Relaxed structures: ZrB2

Biaxial strain was applied to ZrB2 in the (0001) plane. Positive strain is tensile. The atoms and the rest of the lattice relaxed, so that the only stress is the imposed one.

ZrB2 (P6/mmm), -1.2% biaxial strain in the (0001) plane, relaxed in PBE (GPAW):
{"group": "P6/mmm", "cell": {"a": 3.13, "c": 3.559}, "sites": [["B", "2d", "1/3", "2/3", 0.5], ["Zr", "1a", 0, 0, 0]]}

ZrB2 (P6/mmm), -2.4% biaxial strain in the (0001) plane, relaxed in PBE (GPAW):
{"group": "P6/mmm", "cell": {"a": 3.092, "c": 3.584}, "sites": [["B", "2d", "1/3", "2/3", 0.5], ["Zr", "1a", 0, 0, 0]]}

ZrB2 (P6/mmm), -3.6% biaxial strain in the (0001) plane, relaxed in PBE (GPAW):
{"group": "P6/mmm", "cell": {"a": 3.054, "c": 3.609}, "sites": [["B", "2d", "1/3", "2/3", 0.5], ["Zr", "1a", 0, 0, 0]]}

ZrB2 (P6/mmm), -3.6% biaxial strain in the (0001) plane, other dimensions held, relaxed in PBE (GPAW):
{"group": "P6/mmm", "cell": {"a": 3.054, "c": 3.535}, "sites": [["B", "2d", "1/3", "2/3", 0.5], ["Zr", "1a", 0, 0, 0]]}
